Relaxed structures: Ba3Ag2Sb4

In Ba3Ag2Sb4, every Sb atom was replaced by P or Bi. Each began in the structure of Ba3Ag2Sb4, and the atoms and the lattice relaxed within its symmetry.

Ba3Ag2Sb4 (C2/m), relaxed in PBEsol (our DFT code):
{"group": "C2/m", "cell": {"a": 12.625, "b": 4.866, "c": 9.598, "beta": 103.2}, "sites": [["Ag", "4i", 0.1243, 0.5, 0.2853], ["Ba", "2a", 0, 0, 0], ["Ba", "4i", 0.1515, 0.5, 0.667], ["Sb", "4i", 0.0727, 0, 0.3777], ["Sb", "4i", 0.2132, 0.5, 0.0548]]}

Ba3Ag2Sb4 (C2/m), relaxed in r2SCAN (our DFT code):
{"group": "C2/m", "cell": {"a": 12.925, "b": 4.912, "c": 9.807, "beta": 103.38}, "sites": [["Ag", "4i", 0.1289, 0.5, 0.2825], ["Ba", "2a", 0, 0, 0], ["Ba", "4i", 0.1475, 0.5, 0.6636], ["Sb", "4i", 0.0772, 0, 0.3728], ["Sb", "4i", 0.2123, 0.5, 0.0504]]}

Ba3Ag2Sb4 (C2/m), relaxed in SCAN+rVV10 (VASP):
{"group": "C2/m", "cell": {"a": 12.788, "b": 4.871, "c": 9.673, "beta": 102.48}, "sites": [["Ag", "4i", 0.12, 0.5, 0.2823], ["Ba", "2a", 0, 0, 0], ["Ba", "4i", 0.1524, 0.5, 0.6671], ["Sb", "4i", 0.0723, 0, 0.3768], ["Sb", "4i", 0.2138, 0.5, 0.0574]]}

Ba3Ag2Sb4 (C2/m), relaxed in HSE06 (our DFT code):
{"group": "C2/m", "cell": {"a": 12.894, "b": 4.916, "c": 9.776, "beta": 103.19}, "sites": [["Ag", "4i", 0.1285, 0.5, 0.283], ["Ba", "2a", 0, 0, 0], ["Ba", "4i", 0.1479, 0.5, 0.6644], ["Sb", "4i", 0.0757, 0, 0.3742], ["Sb", "4i", 0.2131, 0.5, 0.0501]]}

Ba3Ag2Sb4 (C2/m), relaxed in HISS (our DFT code):
{"group": "C2/m", "cell": {"a": 12.897, "b": 4.905, "c": 9.774, "beta": 103.18}, "sites": [["Ag", "4i", 0.1297, 0.5, 0.2824], ["Ba", "2a", 0, 0, 0], ["Ba", "4i", 0.1467, 0.5, 0.6634], ["Sb", "4i", 0.0767, 0, 0.3732], ["Sb", "4i", 0.2133, 0.5, 0.0489]]}

Ba3Ag2P4 (C2/m), relaxed in r2SCAN (our DFT code):
{"group": "C2/m", "cell": {"a": 11.767, "b": 4.527, "c": 8.598, "beta": 94.86}, "sites": [["Ag", "4i", 0.1139, 0.5, 0.2761], ["Ba", "2a", 0, 0, 0], ["Ba", "4i", 0.1641, 0.5, 0.673], ["P", "4i", 0.0578, 0, 0.3991], ["P", "4i", 0.2265, 0.5, 0.0395]]}

Ba3Ag2P4 (C2/m), relaxed in HSE06 (our DFT code):
{"group": "C2/m", "cell": {"a": 11.743, "b": 4.522, "c": 8.585, "beta": 94.85}, "sites": [["Ag", "4i", 0.114, 0.5, 0.2769], ["Ba", "2a", 0, 0, 0], ["Ba", "4i", 0.1641, 0.5, 0.6737], ["P", "4i", 0.0577, 0, 0.3998], ["P", "4i", 0.2268, 0.5, 0.0391]]}

Ba3Ag2P4 (C2/m), relaxed in HISS (our DFT code):
{"group": "C2/m", "cell": {"a": 11.717, "b": 4.515, "c": 8.573, "beta": 94.69}, "sites": [["Ag", "4i", 0.1137, 0.5, 0.2772], ["Ba", "2a", 0, 0, 0], ["Ba", "4i", 0.1642, 0.5, 0.674], ["P", "4i", 0.0575, 0, 0.4009], ["P", "4i", 0.2269, 0.5, 0.039]]}

Ba3Ag2Bi4 (C2/m), relaxed in r2SCAN (our DFT code):
{"group": "C2/m", "cell": {"a": 13.175, "b": 5.054, "c": 10.025, "beta": 104.32}, "sites": [["Ag", "4i", 0.1261, 0.5, 0.2895], ["Ba", "2a", 0, 0, 0], ["Ba", "4i", 0.1514, 0.5, 0.6665], ["Bi", "4i", 0.0733, 0, 0.377], ["Bi", "4i", 0.2079, 0.5, 0.0553]]}

Ba3Ag2Bi4 (C2/m), relaxed in SCAN+rVV10 (VASP):
{"group": "C2/m", "cell": {"a": 12.985, "b": 4.995, "c": 9.903, "beta": 104.35}, "sites": [["Ag", "4i", 0.1309, 0.5, 0.2936], ["Ba", "2a", 0, 0, 0], ["Ba", "4i", 0.1499, 0.5, 0.6673], ["Bi", "4i", 0.0735, 0, 0.3776], ["Bi", "4i", 0.2066, 0.5, 0.0543]]}

Ba3Ag2Bi4 (C2/m), relaxed in HSE06 (our DFT code):
{"group": "C2/m", "cell": {"a": 13.157, "b": 5.062, "c": 10.005, "beta": 104.15}, "sites": [["Ag", "4i", 0.1265, 0.5, 0.29], ["Ba", "2a", 0, 0, 0], ["Ba", "4i", 0.1512, 0.5, 0.6674], ["Bi", "4i", 0.0724, 0, 0.3777], ["Bi", "4i", 0.2089, 0.5, 0.0546]]}

Ba3Ag2Bi4 (C2/m), relaxed in HISS (our DFT code):
{"group": "C2/m", "cell": {"a": 13.155, "b": 5.052, "c": 9.992, "beta": 104.14}, "sites": [["Ag", "4i", 0.1277, 0.5, 0.2898], ["Ba", "2a", 0, 0, 0], ["Ba", "4i", 0.15, 0.5, 0.6668], ["Bi", "4i", 0.0735, 0, 0.3772], ["Bi", "4i", 0.2094, 0.5, 0.0538]]}

Ba3Ag2Bi4 (C2/m), held on the lattice of Ba3Ag2Sb4, relaxed in PBEsol (our DFT code) (doubtful: a control may not isolate what it is meant to, or may not be quite as described):
{"group": "C2/m", "cell": {"a": 12.451, "b": 4.98, "c": 9.406, "beta": 101.56}, "sites": [["Ag", "4i", 0.2105, 0.5, 0.3954], ["Ba", "2a", 0, 0, 0], ["Ba", "4i", 0.1142, 0.5, 0.6976], ["Bi", "4i", 0.0899, 0, 0.3838], ["Bi", "4i", 0.2122, 0.5, 0.089]]}

Ba3Ag2Bi4 (C2/m), held on the lattice of Ba3Ag2Sb4, relaxed in r2SCAN (our DFT code) (doubtful: a control may not isolate what it is meant to, or may not be quite as described):
{"group": "C2/m", "cell": {"a": 12.737, "b": 5.024, "c": 9.614, "beta": 101.69}, "sites": [["Ag", "4i", 0.2102, 0.5, 0.3868], ["Ba", "2a", 0, 0, 0], ["Ba", "4i", 0.1145, 0.5, 0.6906], ["Bi", "4i", 0.0941, 0, 0.3814], ["Bi", "4i", 0.2141, 0.5, 0.083]]}

Ba3Ag2Bi4 (C2/m), held on the lattice of Ba3Ag2Sb4, relaxed in HSE06 (our DFT code) (doubtful: a control may not isolate what it is meant to, or may not be quite as described):
{"group": "C2/m", "cell": {"a": 12.682, "b": 5.046, "c": 9.554, "beta": 101.33}, "sites": [["Ag", "4i", 0.2099, 0.5, 0.3859], ["Ba", "2a", 0, 0, 0], ["Ba", "4i", 0.1135, 0.5, 0.692], ["Bi", "4i", 0.0931, 0, 0.3832], ["Bi", "4i", 0.2148, 0.5, 0.0807]]}

Ba3Ag2Bi4 (C2/m), held on the lattice of Ba3Ag2Sb4, relaxed in HISS (our DFT code) (doubtful: a control may not isolate what it is meant to, or may not be quite as described):
{"group": "C2/m", "cell": {"a": 12.669, "b": 5.04, "c": 9.534, "beta": 101.12}, "sites": [["Ag", "4i", 0.2101, 0.5, 0.3846], ["Ba", "2a", 0, 0, 0], ["Ba", "4i", 0.1131, 0.5, 0.6909], ["Bi", "4i", 0.0938, 0, 0.3829], ["Bi", "4i", 0.2154, 0.5, 0.079]]}
